Relaxed structures: AuCuSn2

The outermost plane of Sn on both faces of a (10-10) film of AuCuSn2 was replaced by Ga, In or Bi. The film has 8 atoms in its cell. They relaxed, at the in-plane lattice that an earlier step gave it.

A (10-10) film of AuCuSn2, about 7 Å thick, relaxed in PBEsol (GPAW):
8
Lattice="4.2259 0 0 0 5.2503 0 0 0 19.1061" pbc="T T F"
Sn 0 1.418 6.716
Au 2.113 5.224 7.749
Cu 2.113 2.599 7.796
Sn 0 3.819 8.833
Sn 2.113 1.432 10.273
Cu 0 2.652 11.31
Au 0 0.026 11.357
Sn 2.113 3.832 12.39

A (10-10) film of AuCuSn2, about 7 Å thick, with Ga for the outermost Sn, relaxed in PBEsol (GPAW):
8
Lattice="4.2259 0 0 0 5.2503 0 0 0 18.5998" pbc="T T F"
Ga 0 1.339 6.936
Cu 2.113 2.559 7.531
Au 2.113 5.222 7.511
Sn 0 3.787 8.557
Sn 2.113 1.463 10.043
Au 0 0.029 11.089
Cu 0 2.691 11.069
Ga 2.113 3.912 11.663

A (10-10) film of AuCuSn2, about 7 Å thick, with In for the outermost Sn, relaxed in PBEsol (GPAW):
8
Lattice="4.2259 0 0 0 5.2503 0 0 0 18.5998" pbc="T T F"
In 0 1.39 6.556
Cu 2.113 2.604 7.522
Au 2.113 5.214 7.52
Sn 0 3.796 8.624
Sn 2.113 1.454 9.976
Au 0 0.036 11.08
Cu 0 2.646 11.078
In 2.113 3.86 12.044

A (10-10) film of AuCuSn2, about 7 Å thick, with Bi for the outermost Sn, relaxed in PBEsol (GPAW):
8
Lattice="4.2259 0 0 0 5.2503 0 0 0 18.5998" pbc="T T F"
Bi 0 1.432 6.195
Au 2.113 5.203 7.497
Cu 2.113 2.545 7.578
Sn 0 3.776 8.473
Sn 2.113 1.475 10.127
Cu 0 2.705 11.022
Au 0 0.048 11.102
Bi 2.113 3.818 12.404
